Relaxed structures: Ga3PAs2

In Ga3PAs2, every Ga atom was replaced by Al or In. Each began in the structure of Ga3PAs2, and the atoms and the lattice relaxed within its symmetry.

Ga3PAs2 (P63mc), relaxed in r2SCAN (our DFT code):
{"group": "P6_3mc", "cell": {"a": 3.942, "c": 19.516}, "sites": [["As", "2b", "1/3", "2/3", 0.1259], ["As", "2b", "1/3", "2/3", 0.4565], ["Ga", "2b", "1/3", "2/3", 0.0001], ["Ga", "2b", "1/3", "2/3", 0.3303], ["Ga", "2b", "1/3", "2/3", 0.6698], ["P", "2b", "1/3", "2/3", 0.7914]]}

Ga3PAs2 (P63mc), relaxed in LDA (VASP):
{"group": "P6_3mc", "cell": {"a": 3.903, "c": 19.324}, "sites": [["As", "2b", "1/3", "2/3", 0.1259], ["As", "2b", "1/3", "2/3", 0.4563], ["Ga", "2b", "1/3", "2/3", 0.0001], ["Ga", "2b", "1/3", "2/3", 0.3302], ["Ga", "2b", "1/3", "2/3", 0.6699], ["P", "2b", "1/3", "2/3", 0.7915]]}

Al3PAs2 (P63mc), relaxed in LDA (VASP):
{"group": "P6_3mc", "cell": {"a": 3.934, "c": 19.411}, "sites": [["Al", "2b", "1/3", "2/3", 0.33], ["Al", "2b", "1/3", "2/3", 0.6699], ["Al", "2b", "1/3", "2/3", 0.9999], ["As", "2b", "1/3", "2/3", 0.126], ["As", "2b", "1/3", "2/3", 0.4563], ["P", "2b", "1/3", "2/3", 0.7919]]}

In3PAs2 (P63mc), relaxed in r2SCAN (our DFT code):
{"group": "P6_3mc", "cell": {"a": 4.262, "c": 21.02}, "sites": [["As", "2b", "1/3", "2/3", 0.1258], ["As", "2b", "1/3", "2/3", 0.4564], ["In", "2b", "1/3", "2/3", 0.3304], ["In", "2b", "1/3", "2/3", 0.6696], ["In", "2b", "1/3", "2/3", 0], ["P", "2b", "1/3", "2/3", 0.7918]]}

In3PAs2 (P63mc), relaxed in LDA (VASP):
{"group": "P6_3mc", "cell": {"a": 4.208, "c": 20.791}, "sites": [["As", "2b", "1/3", "2/3", 0.1258], ["As", "2b", "1/3", "2/3", 0.4562], ["In", "2b", "1/3", "2/3", 0.0001], ["In", "2b", "1/3", "2/3", 0.3303], ["In", "2b", "1/3", "2/3", 0.6698], ["P", "2b", "1/3", "2/3", 0.7918]]}

Al3PAs2 (P63mc), held on the lattice of Ga3PAs2, relaxed in r2SCAN (our DFT code):
{"group": "P6_3mc", "cell": {"a": 3.942, "c": 19.516}, "sites": [["Al", "2b", "1/3", "2/3", 0], ["Al", "2b", "1/3", "2/3", 0.3303], ["Al", "2b", "1/3", "2/3", 0.6698], ["As", "2b", "1/3", "2/3", 0.1259], ["As", "2b", "1/3", "2/3", 0.4563], ["P", "2b", "1/3", "2/3", 0.7917]]}

Al3PAs2 (P63mc), held on the lattice of Ga3PAs2, relaxed in LDA (VASP):
{"group": "P6_3mc", "cell": {"a": 3.903, "c": 19.324}, "sites": [["Al", "2b", "1/3", "2/3", 0], ["Al", "2b", "1/3", "2/3", 0.3301], ["Al", "2b", "1/3", "2/3", 0.67], ["As", "2b", "1/3", "2/3", 0.1259], ["As", "2b", "1/3", "2/3", 0.4561], ["P", "2b", "1/3", "2/3", 0.7918]]}
